Trigonal Sr6SbP5 from first principles

This crystal was modelled from CaP (P-62m) by replacing 16.7% of the P by Sb in an ordered pattern, then replacing Ca by Sr.

Structure relaxed by HSE06 in the program VASP. Relaxed separately: r2SCAN (VASP) and the machine-learned potential PET-OMat-S.

Computing times, on virtual CPUs of a shared AMD EPYC server
Method | k-points | One run
HSE06 (VASP) | 3×3×3 | not given
r2SCAN (VASP) | 4×4×4 | not given
r2SCAN+D3(BJ) (GPAW) | 4×4×4 | 22 min on 6 CPUs
B3PW91 (VASP) | 2×2×2 | not given
PET-OMat-S | n/a | under 1 s on 1 CPU
One run is the wall time to compute the 12-atom cell from scratch, at fixed geometry with those k-points, plus any analysis of its bands, orbitals and charges, which differs between methods. Semilocal runs correct the energies, forces and stresses of HSE06 (VASP) for a coarse k-mesh, and a single run's time leaves them out.

Spin-orbit coupling is left out of the properties listed below, though the crystal holds Sb. The formation energy's elemental references include orthorhombic P. The HSE06 k-mesh is coarse, which can put its gap about 0.05 eV off.

Property | HSE06 | r2SCAN | PET-OMat-S
Band gap (eV) | 0.98 | 0.58 | n/a
Formation energy (eV/atom) | −1.108 | −1.195 | −1.012
Volume per atom (Å³) | 29.95 | 30.15 | 30.24
Bulk modulus (GPa) | n/a | n/a | 41
Harmonic-mean electron mass (m_e) | n/a | 0.301 | n/a
Harmonic-mean hole mass (m_e) | n/a | 0.58 | n/a

In HSE06 the gap is indirect. The hybrid B3PW91 in the program VASP disagrees on the band gap, giving 1.45 eV. PBEsol in the program GPAW disagrees on the band gap, giving 0.24 eV.

At 0 K, PET-OMat-S finds no imaginary vibration in a supercell of 24 atoms.

data_Sr6SbP5
_symmetry_space_group_name_H-M 'P31m'
_symmetry_Int_Tables_number 157
_cell_length_a 8.233
_cell_length_b 8.233
_cell_length_c 6.123
_cell_angle_alpha 90
_cell_angle_beta 90
_cell_angle_gamma 120
loop_
_atom_site_label
_atom_site_fract_x
_atom_site_fract_y
_atom_site_fract_z
Sb1 0 0 0.3083
P1 0 0 0.7236
P2 0.3333 0.6667 0.1859
P3 0.3333 0.6667 0.8074
Sr1 0 0.3179 0.9913
Sr2 0 0.6311 0.5025

Sr has 5 P at 3.03 to 3.32 and 1 Sb at 3.26 Å.